Relaxed structures: KLuS2

In KLuS2, every K atom was replaced by Rb or Cs. Each began in the structure of KLuS2, and the atoms and the lattice relaxed within its symmetry.

RbLuS2 (R-3m), held on the lattice of KLuS2, relaxed in PBEsol (VASP):
{"group": "R-3m", "cell": {"a": 3.912, "c": 21.736}, "sites": [["Lu", "3b", 0, 0, 0.5], ["Rb", "3a", 0, 0, 0], ["S", "6c", 0, 0, 0.2317]]}

RbLuS2 (R-3m), held on the lattice of KLuS2, relaxed in PBE (GPAW):
{"group": "R-3m", "cell": {"a": 3.973, "c": 22.035}, "sites": [["Lu", "3b", 0, 0, 0.5], ["Rb", "3a", 0, 0, 0], ["S", "6c", 0, 0, 0.2312]]}

RbLuS2 (R-3m), held on the lattice of KLuS2, relaxed in r2SCAN (VASP):
{"group": "R-3m", "cell": {"a": 3.954, "c": 21.935}, "sites": [["Lu", "3b", 0, 0, 0.5], ["Rb", "3a", 0, 0, 0], ["S", "6c", 0, 0, 0.2313]]}
